Relaxed structures: RbVCl6

In RbVCl6, every Cl atom was replaced by F, Br or I. Each began in the structure of RbVCl6, and the atoms and the lattice relaxed within its symmetry.

RbVCl6 (C2/m), relaxed in PBEsol (our DFT code) (doubtful):
{"group": "C2/m", "cell": {"a": 9.776, "b": 6.969, "c": 8.091, "beta": 125.07}, "sites": [["Cl", "4i", 0.2195, 0.5, 0.4838], ["Cl", "8j", 0.1235, 0.2693, 0.7415], ["Rb", "2a", 0, 0, 0], ["V", "2d", 0, 0.5, 0.5]]}

RbVCl6 (C2/m), relaxed in TM (VASP):
{"group": "C2/m", "cell": {"a": 9.636, "b": 6.858, "c": 8.129, "beta": 124.93}, "sites": [["Cl", "4i", 0.2271, 0.5, 0.4906], ["Cl", "8j", 0.1219, 0.2641, 0.7419], ["Rb", "2a", 0, 0, 0], ["V", "2d", 0, 0.5, 0.5]]}

RbVCl6 (C2/m), relaxed in r2SCAN (our DFT code):
{"group": "C2/m", "cell": {"a": 9.873, "b": 7.087, "c": 8.152, "beta": 124.66}, "sites": [["Cl", "4i", 0.2194, 0.5, 0.486], ["Cl", "8j", 0.1202, 0.2722, 0.7403], ["Rb", "2a", 0, 0, 0], ["V", "2d", 0, 0.5, 0.5]]}

RbVCl6 (C2/m), relaxed in TPSSh (VASP) (doubtful: it relaxed to a cell whose proportions differ from the given one's by over 8%):
{"group": "C2/m", "cell": {"a": 10.289, "b": 8.107, "c": 8.414, "beta": 126.8}, "sites": [["Cl", "4i", 0.2095, 0.5, 0.484], ["Cl", "8j", 0.1243, 0.3018, 0.7382], ["Rb", "2a", 0, 0, 0], ["V", "2d", 0, 0.5, 0.5]]}

RbVCl6 (C2/m), relaxed in LDA (CP2K):
{"group": "C2/m", "cell": {"a": 9.475, "b": 6.565, "c": 7.9, "beta": 125.02}, "sites": [["Cl", "4i", 0.2238, 0.5, 0.4816], ["Cl", "8j", 0.1274, 0.256, 0.7451], ["Rb", "2a", 0, 0, 0], ["V", "2d", 0, 0.5, 0.5]]}

RbVF6 (started in R-3m), relaxed in r2SCAN (our DFT code):
{"group": "C2/m", "cell": {"a": 6.636, "b": 7.59, "c": 5.04, "beta": 101.7}, "sites": [["F", "4i", 0.2493, 0.5, 0.4194], ["F", "8j", 0.0841, 0.3351, 0.7493], ["Rb", "2a", 0, 0, 0], ["V", "2d", 0, 0.5, 0.5]]}

RbVF6 (started in R-3m), relaxed in HSE06 (our DFT code):
{"group": "C2/m", "cell": {"a": 6.809, "b": 7.728, "c": 5.148, "beta": 100.97}, "sites": [["F", "4i", 0.2414, 0.5, 0.4195], ["F", "8j", 0.0799, 0.339, 0.7414], ["Rb", "2a", 0, 0, 0], ["V", "2d", 0, 0.5, 0.5]]}

RbVF6 (started in R-3m), relaxed in LDA (CP2K):
{"group": "C2/m", "cell": {"a": 6.404, "b": 7.34, "c": 4.873, "beta": 101.87}, "sites": [["F", "4i", 0.2431, 0, 0.5821], ["F", "8j", 0.0874, 0.3305, 0.7568], ["Rb", "2a", 0, 0, 0], ["V", "2d", 0, 0.5, 0.5]]}

RbVBr6 (C2/m), relaxed in PBEsol (our DFT code):
{"group": "C2/m", "cell": {"a": 10.221, "b": 7.195, "c": 8.652, "beta": 125.86}, "sites": [["Br", "4i", 0.2258, 0.5, 0.4862], ["Br", "8j", 0.1291, 0.2586, 0.7453], ["Rb", "2a", 0, 0, 0], ["V", "2d", 0, 0.5, 0.5]]}

RbVBr6 (C2/m), relaxed in LDA (CP2K):
{"group": "C2/m", "cell": {"a": 9.934, "b": 6.987, "c": 8.472, "beta": 125.41}, "sites": [["Br", "4i", 0.2315, 0.5, 0.4869], ["Br", "8j", 0.1304, 0.2525, 0.7484], ["Rb", "2a", 0, 0, 0], ["V", "2d", 0, 0.5, 0.5]]}

RbVI6 (C2/m), spin-polarized, unstable to distortion according to a learned potential, relaxed in TM (VASP):
{"group": "C2/m", "cell": {"a": 11.383, "b": 7.342, "c": 9.49, "beta": 125.08}, "sites": [["I", "4i", 0.235, 0, 0.5006], ["I", "8j", 0.1197, 0.2549, 0.7507], ["Rb", "2a", 0, 0, 0], ["V", "2c", 0, 0, 0.5]]}

RbVI6 (C2/m), spin-polarized, unstable to distortion according to a learned potential, relaxed in r2SCAN (our DFT code) (doubtful):
{"group": "C2/m", "cell": {"a": 12.158, "b": 6.762, "c": 10.152, "beta": 125.33}, "sites": [["I", "4i", 0.2303, 0, 0.4963], ["I", "8j", 0.1255, 0.2558, 0.7584], ["Rb", "2a", 0, 0, 0], ["V", "2c", 0, 0, 0.5]]}

RbVBr6 (C2/m), held on the lattice of RbVCl6, relaxed in PBEsol (our DFT code):
{"group": "C2/m", "cell": {"a": 9.776, "b": 6.969, "c": 8.091, "beta": 125.07}, "sites": [["Br", "4i", 0.2318, 0.5, 0.4792], ["Br", "8j", 0.1323, 0.2516, 0.7552], ["Rb", "2a", 0, 0, 0], ["V", "2d", 0, 0.5, 0.5]]}

RbVBr6 (C2/m), held on the lattice of RbVCl6, relaxed in r2SCAN (our DFT code):
{"group": "C2/m", "cell": {"a": 9.884, "b": 7.079, "c": 8.157, "beta": 124.71}, "sites": [["Br", "4i", 0.2308, 0.5, 0.4806], ["Br", "8j", 0.1293, 0.2552, 0.7545], ["Rb", "2a", 0, 0, 0], ["V", "2d", 0, 0.5, 0.5]]}

RbVBr6 (C2/m), held on the lattice of RbVCl6, relaxed in HSE06 (our DFT code):
{"group": "C2/m", "cell": {"a": 10.117, "b": 7.533, "c": 8.146, "beta": 124.84}, "sites": [["Br", "4i", 0.2213, 0.5, 0.4737], ["Br", "8j", 0.1286, 0.2703, 0.753], ["Rb", "2a", 0, 0, 0], ["V", "2d", 0, 0.5, 0.5]]}

RbVBr6 (C2/m), held on the lattice of RbVCl6, relaxed in LDA (CP2K):
{"group": "C2/m", "cell": {"a": 9.475, "b": 6.568, "c": 7.901, "beta": 125.03}, "sites": [["Br", "4i", 0.2375, 0.5, 0.4811], ["Br", "8j", 0.1351, 0.2429, 0.7595], ["Rb", "2a", 0, 0, 0], ["V", "2d", 0, 0.5, 0.5]]}
